Relaxed structures: YAgSe2

In YAgSe2, a fraction x of the Se atoms was replaced by Te. Every composition used one cell of 16 atoms with 8 of these sites, and the atoms and the lattice relaxed.

YAgSe2 (P-3m1), relaxed in HSE06 (VASP):
{"group": "P-3m1", "cell": {"a": 4.07, "c": 6.741}, "sites": [["Ag", "1a", 0, 0, 0], ["Se", "2d", "1/3", "2/3", 0.743], ["Y", "1b", 0, 0, 0.5]]}

Y4Ag4TeSe7 (P3m1), unstable to distortion according to a learned potential, relaxed in PBEsol (VASP):
{"group": "P3m1", "cell": {"a": 8.109, "c": 6.604}, "sites": [["Ag", "1c", "2/3", "1/3", 0.0006], ["Ag", "3d", 0.1602, 0.3203, 0.9999], ["Se", "1a", 0, 0, 0.7574], ["Se", "3d", 0.3331, 0.1666, 0.2539], ["Se", "3d", 0.5008, 0.0016, 0.7482], ["Te", "1b", "1/3", "2/3", 0.22], ["Y", "1c", "2/3", "1/3", 0.5003], ["Y", "3d", 0.1645, 0.329, 0.5052]]}

Y4Ag4TeSe7 (P3m1), unstable to distortion according to a learned potential, relaxed in r2SCAN (VASP):
{"group": "P3m1", "cell": {"a": 8.224, "c": 6.76}, "sites": [["Ag", "1c", "2/3", "1/3", 0.0001], ["Ag", "3d", 0.1595, 0.319, 0.9987], ["Se", "1a", 0, 0, 0.2485], ["Se", "3d", 0.3326, 0.1663, 0.7392], ["Se", "3d", 0.5008, 0.0016, 0.2591], ["Te", "1b", "1/3", "2/3", 0.7764], ["Y", "1c", "2/3", "1/3", 0.5001], ["Y", "3d", 0.1646, 0.3293, 0.4947]]}

YAgTeSe (P2/m), relaxed in HSE06 (VASP):
{"group": "P2/m", "cell": {"a": 6.999, "b": 4.257, "c": 7.258, "beta": 93.24}, "sites": [["Ag", "1a", 0, 0, 0], ["Ag", "1f", 0, 0.5, 0.5], ["Se", "2m", 0.2847, 0, 0.3208], ["Te", "2n", 0.2292, 0.5, 0.8253], ["Y", "1d", 0.5, 0, 0], ["Y", "1h", 0.5, 0.5, 0.5]]}

YAgTeSe (P2/m), relaxed in PBEsol (VASP):
{"group": "P2/m", "cell": {"a": 6.768, "b": 4.186, "c": 7.183, "beta": 91.94}, "sites": [["Ag", "1a", 0, 0, 0], ["Ag", "1f", 0, 0.5, 0.5], ["Se", "2m", 0.2709, 0, 0.3264], ["Te", "2n", 0.2234, 0.5, 0.828], ["Y", "1d", 0.5, 0, 0], ["Y", "1h", 0.5, 0.5, 0.5]]}

Y2Ag2Te3Se (P-3m1), relaxed in PBEsol (VASP):
{"group": "P-3m1", "cell": {"a": 8.446, "c": 6.828}, "sites": [["Ag", "1a", 0, 0, 0], ["Ag", "3e", 0, 0.5, 0], ["Se", "2d", "1/3", "2/3", 0.2768], ["Te", "6i", 0.1671, 0.3343, 0.7683], ["Y", "1b", 0, 0, 0.5], ["Y", "3f", 0, 0.5, 0.5]]}

Y2Ag2Te3Se (P-3m1), relaxed in r2SCAN (VASP):
{"group": "P-3m1", "cell": {"a": 8.578, "c": 7.0}, "sites": [["Ag", "1a", 0, 0, 0], ["Ag", "3e", 0, 0.5, 0], ["Se", "2d", "1/3", "2/3", 0.2857], ["Te", "6i", 0.1669, 0.3339, 0.7629], ["Y", "1b", 0, 0, 0.5], ["Y", "3f", 0, 0.5, 0.5]]}

YAgTe2 (P-3m1), relaxed in HSE06 (VASP):
{"group": "P-3m1", "cell": {"a": 4.347, "c": 7.048}, "sites": [["Ag", "1a", 0, 0, 0], ["Te", "2d", "1/3", "2/3", 0.7539], ["Y", "1b", 0, 0, 0.5]]}

YAgTe2 (P-3m1), relaxed in PBEsol (VASP):
{"group": "P-3m1", "cell": {"a": 4.284, "c": 6.866}, "sites": [["Ag", "1a", 0, 0, 0], ["Te", "2d", "1/3", "2/3", 0.2381], ["Y", "1b", 0, 0, 0.5]]}
